Relaxed structures: Zn2SnGeO6

Biaxial strain was applied to Zn2SnGeO6 in the (0001) plane. Positive strain is tensile. The atoms and the rest of the lattice relaxed, so that the only stress is the imposed one.

Zn2SnGeO6 (R3), +1% biaxial strain in the (0001) plane, relaxed in PBE:
{"group": "R3", "cell": {"a": 5.267, "c": 13.647}, "sites": [["Ge", "3a", 0, 0, 0.5003], ["O", "9b", 0.0368, 0.3345, 0.5695], ["O", "9b", 0.0505, 0.6823, 0.075], ["Sn", "3a", 0, 0, 0.0029], ["Zn", "3a", 0, 0, 0.279], ["Zn", "3a", 0, 0, 0.7816]]}

Zn2SnGeO6 (R3), +2% biaxial strain in the (0001) plane, relaxed in PBE:
{"group": "R3", "cell": {"a": 5.319, "c": 13.538}, "sites": [["Ge", "3a", 0, 0, 0.4992], ["O", "9b", 0.0007, 0.3698, 0.7635], ["O", "9b", 0.0158, 0.7173, 0.5917], ["Sn", "3a", 0, 0, 0.9969], ["Zn", "3a", 0, 0, 0.22], ["Zn", "3a", 0, 0, 0.7212]]}

Zn2SnGeO6 (R3), +3% biaxial strain in the (0001) plane, relaxed in PBE:
{"group": "R3", "cell": {"a": 5.372, "c": 13.433}, "sites": [["Ge", "3a", 0, 0, 0.5014], ["O", "9b", 0.036, 0.3335, 0.5702], ["O", "9b", 0.0508, 0.6826, 0.075], ["Sn", "3a", 0, 0, 0.0033], ["Zn", "3a", 0, 0, 0.2787], ["Zn", "3a", 0, 0, 0.7783]]}

Zn2SnGeO6 (R3), +3% biaxial strain in the (0001) plane, other dimensions held, relaxed in PBE:
{"group": "R3", "cell": {"a": 5.372, "c": 13.76}, "sites": [["Ge", "3a", 0, 0, 0.5007], ["O", "9b", 0.037, 0.3345, 0.5694], ["O", "9b", 0.0509, 0.6828, 0.0747], ["Sn", "3a", 0, 0, 0.003], ["Zn", "3a", 0, 0, 0.28], ["Zn", "3a", 0, 0, 0.7812]]}
